Relaxed structures: BaPt

In BaPt, every Pt atom was replaced by Ni, Rh, Pd or Au. Each began in the structure of BaPt, and the atoms and the lattice relaxed within its symmetry.

BaPt (P63/mmc), relaxed in r2SCAN+rVV10 (our DFT code):
{"group": "P6_3/mmc", "cell": {"a": 5.05, "c": 5.415}, "sites": [["Ba", "2c", "1/3", "2/3", 0.25], ["Pt", "2a", 0, 0, 0]]}

BaPt (P63/mmc), relaxed in HSE03 (our DFT code):
{"group": "P6_3/mmc", "cell": {"a": 5.076, "c": 5.484}, "sites": [["Ba", "2c", "1/3", "2/3", 0.25], ["Pt", "2a", 0, 0, 0]]}

BaNi (P63/mmc), relaxed in PBEsol (our DFT code):
{"group": "P6_3/mmc", "cell": {"a": 5.037, "c": 4.688}, "sites": [["Ba", "2c", "1/3", "2/3", 0.25], ["Ni", "2a", 0, 0, 0]]}

BaNi (P63/mmc), relaxed in r2SCAN+rVV10 (our DFT code):
{"group": "P6_3/mmc", "cell": {"a": 5.118, "c": 4.671}, "sites": [["Ba", "2c", "1/3", "2/3", 0.25], ["Ni", "2a", 0, 0, 0]]}

BaNi (P63/mmc), relaxed in HSE06 (our DFT code):
{"group": "P6_3/mmc", "cell": {"a": 5.083, "c": 4.896}, "sites": [["Ba", "2c", "1/3", "2/3", 0.25], ["Ni", "2a", 0, 0, 0]]}

BaNi (P63/mmc), relaxed in HSE03 (our DFT code):
{"group": "P6_3/mmc", "cell": {"a": 5.09, "c": 4.891}, "sites": [["Ba", "2c", "1/3", "2/3", 0.25], ["Ni", "2a", 0, 0, 0]]}

BaRh (P63/mmc), relaxed in PBEsol (our DFT code):
{"group": "P6_3/mmc", "cell": {"a": 5.207, "c": 4.876}, "sites": [["Ba", "2c", "1/3", "2/3", 0.25], ["Rh", "2a", 0, 0, 0]]}

BaRh (P63/mmc), relaxed in r2SCAN+rVV10 (our DFT code):
{"group": "P6_3/mmc", "cell": {"a": 5.271, "c": 4.876}, "sites": [["Ba", "2c", "1/3", "2/3", 0.25], ["Rh", "2a", 0, 0, 0]]}

BaRh (P63/mmc), relaxed in HSE06 (our DFT code):
{"group": "P6_3/mmc", "cell": {"a": 5.364, "c": 4.839}, "sites": [["Ba", "2c", "1/3", "2/3", 0.25], ["Rh", "2a", 0, 0, 0]]}

BaRh (P63/mmc), relaxed in HSE03 (our DFT code):
{"group": "P6_3/mmc", "cell": {"a": 5.356, "c": 4.852}, "sites": [["Ba", "2c", "1/3", "2/3", 0.25], ["Rh", "2a", 0, 0, 0]]}

BaPd (P63/mmc), relaxed in r2SCAN (our DFT code):
{"group": "P6_3/mmc", "cell": {"a": 5.103, "c": 5.524}, "sites": [["Ba", "2c", "1/3", "2/3", 0.25], ["Pd", "2a", 0, 0, 0]]}

BaPd (P63/mmc), relaxed in PBEsol (our DFT code):
{"group": "P6_3/mmc", "cell": {"a": 5.014, "c": 5.446}, "sites": [["Ba", "2c", "1/3", "2/3", 0.25], ["Pd", "2a", 0, 0, 0]]}

BaPd (P63/mmc), relaxed in r2SCAN+rVV10 (our DFT code):
{"group": "P6_3/mmc", "cell": {"a": 5.063, "c": 5.484}, "sites": [["Ba", "2c", "1/3", "2/3", 0.25], ["Pd", "2a", 0, 0, 0]]}

BaPd (P63/mmc), relaxed in HSE06 (our DFT code):
{"group": "P6_3/mmc", "cell": {"a": 5.092, "c": 5.625}, "sites": [["Ba", "2c", "1/3", "2/3", 0.25], ["Pd", "2a", 0, 0, 0]]}

BaPd (P63/mmc), relaxed in HSE03 (our DFT code):
{"group": "P6_3/mmc", "cell": {"a": 5.095, "c": 5.625}, "sites": [["Ba", "2c", "1/3", "2/3", 0.25], ["Pd", "2a", 0, 0, 0]]}

BaAu (P63/mmc), relaxed in SG4 (VASP):
{"group": "P6_3/mmc", "cell": {"a": 5.306, "c": 5.462}, "sites": [["Au", "2a", 0, 0, 0], ["Ba", "2c", "1/3", "2/3", 0.25]]}

BaAu (P63/mmc), relaxed in r2SCAN+rVV10 (our DFT code):
{"group": "P6_3/mmc", "cell": {"a": 5.344, "c": 5.504}, "sites": [["Au", "2a", 0, 0, 0], ["Ba", "2c", "1/3", "2/3", 0.25]]}

BaAu (P63/mmc), relaxed in HSE06 (our DFT code):
{"group": "P6_3/mmc", "cell": {"a": 5.441, "c": 5.56}, "sites": [["Au", "2a", 0, 0, 0], ["Ba", "2c", "1/3", "2/3", 0.25]]}

BaAu (P63/mmc), relaxed in HSE03 (our DFT code):
{"group": "P6_3/mmc", "cell": {"a": 5.438, "c": 5.57}, "sites": [["Au", "2a", 0, 0, 0], ["Ba", "2c", "1/3", "2/3", 0.25]]}

BaNi (P63/mmc), held on the lattice of BaPt, spin-polarized, relaxed in r2SCAN (our DFT code):
{"group": "P6_3/mmc", "cell": {"a": 5.059, "c": 5.485}, "sites": [["Ba", "2c", "1/3", "2/3", 0.25], ["Ni", "2a", 0, 0, 0]]}

BaNi (P63/mmc), held on the lattice of BaPt, spin-polarized, relaxed in PBEsol (our DFT code):
{"group": "P6_3/mmc", "cell": {"a": 4.992, "c": 5.406}, "sites": [["Ba", "2c", "1/3", "2/3", 0.25], ["Ni", "2a", 0, 0, 0]]}

BaNi (P63/mmc), held on the lattice of BaPt, spin-polarized, relaxed in r2SCAN+rVV10 (our DFT code):
{"group": "P6_3/mmc", "cell": {"a": 5.026, "c": 5.449}, "sites": [["Ba", "2c", "1/3", "2/3", 0.25], ["Ni", "2a", 0, 0, 0]]}
